Bi3TiAl2O9 (P4/mmm)

Bi3TiAl2O9 was built from La3FeAl2O9 (P4/mmm; itself made from LaAlO3 by substitution) by replacing Fe by Ti, then replacing La by Bi.

How was it computed?
VASP relaxed the cell in PBEsol, with PBE PAW potentials (O, Al, Ti_sv, Bi_d), a 520 eV cutoff, Gaussian smearing of 0.1 eV. A copy was also relaxed with the machine-learned potential SevenNet-l3i5.

Computing times, on virtual CPUs of a shared server
Method | k-points | One run
PBEsol (VASP) | 9×9×3 | 2.5 min on 2 CPUs
SCAN (VASP) | 9×9×3 | 4.9 min on 2 CPUs
SevenNet-l3i5 | n/a | 1.3 s on 1 CPU
One run is the wall time to compute the 15-atom cell from scratch, at fixed geometry with those k-points, plus any analysis of its bands, orbitals and charges, which differs between methods.

A machine-learned potential finds that this structure, once disturbed, distorts and gains at least 56 meV per atom. The density of states is a broadened average over interpolated bands, and can be 20% or more from the value at the Fermi level itself. The orbitals' densities at the program's own Fermi level add up to more than the PBEsol density of states. Two such values in three are over 10% too low, and some by half.

Where are the atoms?
The crystal is tetragonal (P4/mmm). Its primitive cell in fractional coordinates:
a, b, c = 3.825, 3.825, 11.444 Å; α, β, γ = 90°, 90°, 90°
O 0 0.5 0
O 0 0 0.1717
O 0.5 0 0
O 0 0.5 0.3309
O 0 0 0.5
O 0.5 0 0.3309
O 0 0.5 0.6691
O 0 0 0.8283
O 0.5 0 0.6691
Al 0 0 0.3366
Al 0 0 0.6634
Ti 0 0 0
Bi 0.5 0.5 0.1825
Bi 0.5 0.5 0.5
Bi 0.5 0.5 0.8175

What does the calculation predict?
Method | Formation energy (eV/atom) | Volume per atom (Å³) | Density of states within 0.4 eV of E_F (states/eV per atom)
PBEsol | −2.136 | 11.16 | 0.18
SevenNet-l3i5 | −2.027 | 11.36 | n/a

It has no band gap in PBEsol, and the states at the Fermi level are mainly Bi p and Ti d.

What is known of its stability?
At 0 K, SevenNet-l3i5 finds it unstable, with imaginary vibration at the zone centre (down to 124i cm⁻¹).